Relaxed structures: In4GaAlSb6

In In4GaAlSb6, every In atom was replaced by Y, Tl or Bi. Each began in the structure of In4GaAlSb6, and the atoms and the lattice relaxed within its symmetry.

Y4GaAlSb6 (Pm), relaxed in PBE (VASP):
{"group": "Pm", "cell": {"a": 8.801, "b": 4.452, "c": 9.53, "beta": 102.44}, "sites": [["Al", "1a", 0.2723, 0, 0.268], ["Ga", "1a", 0.6675, 0, 0.6558], ["Sb", "1a", 0.0109, 0, 0.6323], ["Sb", "1a", 0.2714, 0, 0.9868], ["Sb", "1a", 0.5865, 0, 0.3655], ["Sb", "1b", 0.1874, 0.5, 0.3881], ["Sb", "1b", 0.6038, 0.5, 0.817], ["Sb", "1b", 0.9009, 0.5, 0.1444], ["Y", "1a", 0.8935, 0, 0.9247], ["Y", "1b", 0.242, 0.5, 0.747], ["Y", "1b", 0.5223, 0.5, 0.1218], ["Y", "1b", 0.8414, 0.5, 0.4485]]}

Tl4GaAlSb6 (Pm), relaxed in PBE (VASP):
{"group": "Pm", "cell": {"a": 8.102, "b": 4.658, "c": 11.4, "beta": 90.51}, "sites": [["Al", "1a", 0.3369, 0, 0.3337], ["Ga", "1a", 0.6622, 0, 0.6675], ["Sb", "1a", 0.3356, 0, 0.095], ["Sb", "1a", 0.6496, 0, 0.4285], ["Sb", "1a", 0.9837, 0, 0.7411], ["Sb", "1b", 0.1854, 0.5, 0.4038], ["Sb", "1b", 0.5136, 0.5, 0.7428], ["Sb", "1b", 0.8326, 0.5, 0.0879], ["Tl", "1a", 0.0007, 0, 0.9984], ["Tl", "1b", 0.1687, 0.5, 0.6602], ["Tl", "1b", 0.4992, 0.5, 0.9984], ["Tl", "1b", 0.8318, 0.5, 0.3428]]}

Bi4GaAlSb6 (Pm), unstable to distortion according to a learned potential, relaxed in PBE (VASP):
{"group": "Pm", "cell": {"a": 7.736, "b": 4.401, "c": 11.915, "beta": 103.1}, "sites": [["Al", "1a", 0.1451, 0, 0.7054], ["Bi", "1a", 0.9833, 0, 0.0305], ["Bi", "1b", 0.2923, 0.5, 0.3528], ["Bi", "1b", 0.4786, 0.5, 0.0191], ["Bi", "1b", 0.6748, 0.5, 0.6906], ["Ga", "1a", 0.7756, 0, 0.3242], ["Sb", "1a", 0.4233, 0, 0.2165], ["Sb", "1a", 0.6165, 0, 0.8858], ["Sb", "1a", 0.8148, 0, 0.5603], ["Sb", "1b", 0.1085, 0.5, 0.8721], ["Sb", "1b", 0.278, 0.5, 0.6114], ["Sb", "1b", 0.909, 0.5, 0.2312]]}

Tl4GaAlSb6 (Pm), held on the lattice of In4GaAlSb6, relaxed in r2SCAN (VASP):
{"group": "Pm", "cell": {"a": 7.865, "b": 4.55, "c": 11.111, "beta": 90.02}, "sites": [["Al", "1a", 0.3369, 0, 0.6666], ["Ga", "1a", 0.6626, 0, 0.3325], ["Sb", "1a", 0.3351, 0, 0.9061], ["Sb", "1a", 0.6505, 0, 0.5711], ["Sb", "1a", 0.9842, 0, 0.2584], ["Sb", "1b", 0.1847, 0.5, 0.5958], ["Sb", "1b", 0.5137, 0.5, 0.257], ["Sb", "1b", 0.8319, 0.5, 0.9118], ["Tl", "1a", 0.0004, 0, 0.0017], ["Tl", "1b", 0.1692, 0.5, 0.3397], ["Tl", "1b", 0.4988, 0.5, 0.0022], ["Tl", "1b", 0.832, 0.5, 0.657]]}

Tl4GaAlSb6 (Pm), held on the lattice of In4GaAlSb6, relaxed in PBE (VASP):
{"group": "Pm", "cell": {"a": 7.953, "b": 4.604, "c": 11.247, "beta": 90.04}, "sites": [["Al", "1a", 0.3371, 0, 0.3335], ["Ga", "1a", 0.6619, 0, 0.6677], ["Sb", "1a", 0.3354, 0, 0.0947], ["Sb", "1a", 0.6497, 0, 0.4288], ["Sb", "1a", 0.9839, 0, 0.741], ["Sb", "1b", 0.1858, 0.5, 0.4037], ["Sb", "1b", 0.5136, 0.5, 0.7428], ["Sb", "1b", 0.8324, 0.5, 0.0884], ["Tl", "1a", 0.0004, 0, 0.9979], ["Tl", "1b", 0.1689, 0.5, 0.66], ["Tl", "1b", 0.4988, 0.5, 0.9979], ["Tl", "1b", 0.8321, 0.5, 0.3433]]}
